InCuO (P21/m)

The starting structure is that of Cu2O (Pn-3m), with 1/2 of the Cu replaced by In in one ordered arrangement.

VASP relaxed the cell in r2SCAN, with PBE PAW potentials (O, Cu, In_d), a 520 eV cutoff, Gaussian smearing of 0.1 eV. That geometry also served for the hybrid HSE06 (VASP). A copy was also relaxed with PBEsol (VASP) and the machine-learned potential SevenNet-0.

Computing times, on virtual CPUs of a shared Intel Xeon server
Method | k-points | One run
r2SCAN (VASP) | 5×5×5 | not given
r2SCAN (GPAW) | 5×5×5 | 8.7 min on 8 CPUs
PBEsol (VASP) | 5×5×5 | not given
MS1 (VASP) | 5×5×5 | not given
HSE06 (VASP) | 6×6×6 | not given
SevenNet-0 | n/a | under 1 s on 1 CPU
One run is the wall time to compute the 12-atom cell from scratch, at fixed geometry with those k-points, plus any analysis of its bands, orbitals and charges, which differs between methods. HSE06 (VASP) takes its exact exchange from every second k-point along each axis.

A machine-learned potential finds that this structure, once disturbed, distorts and gains at least 77 meV per atom. HSE06 tends to make a metal's bands too wide and its moments too large, so a GGA is often nearer to measurement. The density of states is a broadened average over interpolated bands, and can be 20% or more from the value at the Fermi level itself.

The crystal is monoclinic (P21/m). Its primitive cell in extended XYZ format, in Å:
12
Lattice="6.2903 0 -1.1158 0 5.6623 0 -1.5221 0 6.0374" pbc="T T T"
O 3.325 1.416 1.745
O -0.379 1.416 5.507
O 5.148 4.247 -0.586
O 1.443 4.247 3.177
Cu 2.384 0 2.461
Cu 2.384 2.831 2.461
Cu 4.675 1.416 3.043
Cu 0.093 4.247 1.879
In 0.039 1.416 1.379
In 3.145 2.831 -0.558
In 4.729 4.247 3.543
In 3.145 0 -0.558

Property | r2SCAN | HSE06 | PBEsol | SevenNet-0
Formation energy (eV/atom) | −0.542 | n/a | −0.464 | −0.575
Volume per atom (Å³) | 17.12 | n/a | 16.67 | 16.69
Bulk modulus (GPa) | n/a | n/a | n/a | 44
Density of states within 0.4 eV of E_F (states/eV per atom) | 0.13 | 0.07 | 0.18 | n/a

It has no band gap in r2SCAN. It has none in HSE06 either.

At 0 K, SevenNet-0 finds it unstable, with imaginary vibration at the zone centre (down to 62i cm⁻¹).